Crystal record: GeBi2Se2Te2 (I-4m2)

This crystal was derived from GeSb2Se2Te2 (I-4m2; itself made from GeSb2Te4 by substitution) by replacing Sb by Bi.

How was it computed?
Structure relaxed by PBEsol in the program GPAW. Relaxed separately: the machine-learned potential PET-OMAD-S and PBE (VASP).

Computing times, on virtual CPUs of a shared server
Method | k-points | One run
PBEsol (GPAW) | 6×6×6 | 3.3 min on 2 CPUs
PBE (VASP) | 6×6×6 | not given
r2SCAN+rVV10 (VASP) | 6×6×6 | not given
PET-OMAD-S | n/a | under 1 s on 1 CPU
One run is the wall time to compute the 7-atom cell from scratch, at fixed geometry with those k-points, plus any analysis of its bands, orbitals and charges, which differs between methods.

A machine-learned potential finds that this structure, once disturbed, distorts and gains at least 59 meV per atom.

Where are the atoms?
The crystal is tetragonal (I-4m2). Its primitive cell in JSON:
{"lattice_angstrom": [[-2.9689, 2.9689, 5.9704], [2.9689, -2.9689, 5.9704], [2.9689, 2.9689, -5.9704]], "species": ["Ge", "Se", "Se", "Bi", "Bi", "Te", "Te"], "fractional": [[0.0, 0.0, 0.0], [0.4955, 0.9955, 0.5], [0.0045, 0.5045, 0.5], [0.5, 0.5, 0.0], [0.25, 0.75, 0.5], [0.2413, 0.2413, 0.0], [0.7587, 0.7587, 0.0]]}

Ge has 4 Se at 2.97 and 2 Te at 2.88 Å.

What does the calculation predict?
Property | PBEsol | PET-OMAD-S | PBE
Formation energy (eV/atom) | −0.101 | −0.111 | −0.117
Volume per atom (Å³) | 30.07 | 30.19 | 31.80

It has no band gap in PBEsol.

What is known of its stability?
At 0 K, PET-OMAD-S finds it unstable, with imaginary vibration at the zone centre (down to 113i cm⁻¹).